Relaxed structures: Cd2AlIn3O8

Biaxial strain was applied to Cd2AlIn3O8 in the (0001) plane. Positive strain is tensile. Indices refer to the conventional cell of the ordered crystal (R-3m). On the cubic axes of the simpler crystal in which Al and In aren't told apart, (0001) is of the type {111}. The atoms and the rest of the lattice relaxed, so that the only stress is the imposed one.

Cd2AlIn3O8 (R-3m), +1.2% biaxial strain in the (0001) plane, relaxed in PBE (VASP):
{"group": "R-3m", "cell": {"a": 6.584, "c": 15.361}, "sites": [["Al", "3a", 0, 0, 0], ["Cd", "6c", 0, 0, 0.3788], ["In", "9d", 0, 0.5, 0.5], ["O", "6c", 0, 0, 0.2368], ["O", "18h", 0.0532, 0.5266, 0.7456]]}

Cd2AlIn3O8 (R-3m), +2.4% biaxial strain in the (0001) plane, relaxed in PBE (VASP):
{"group": "R-3m", "cell": {"a": 6.662, "c": 15.218}, "sites": [["Al", "3a", 0, 0, 0], ["Cd", "6c", 0, 0, 0.38], ["In", "9d", 0, 0.5, 0.5], ["O", "6c", 0, 0, 0.2369], ["O", "18h", 0.0539, 0.527, 0.746]]}

Cd2AlIn3O8 (R-3m), +3.6% biaxial strain in the (0001) plane, relaxed in PBE (VASP):
{"group": "R-3m", "cell": {"a": 6.74, "c": 15.077}, "sites": [["Al", "3a", 0, 0, 0], ["Cd", "6c", 0, 0, 0.3812], ["In", "9d", 0, 0.5, 0.5], ["O", "6c", 0, 0, 0.2371], ["O", "18h", 0.0548, 0.5274, 0.7463]]}

Cd2AlIn3O8 (R-3m), +3.6% biaxial strain in the (0001) plane, other dimensions held, relaxed in PBE (VASP):
{"group": "R-3m", "cell": {"a": 6.74, "c": 15.507}, "sites": [["Al", "3a", 0, 0, 0], ["Cd", "6c", 0, 0, 0.3779], ["In", "9d", 0, 0.5, 0.5], ["O", "6c", 0, 0, 0.236], ["O", "18h", 0.0554, 0.5277, 0.7463]]}
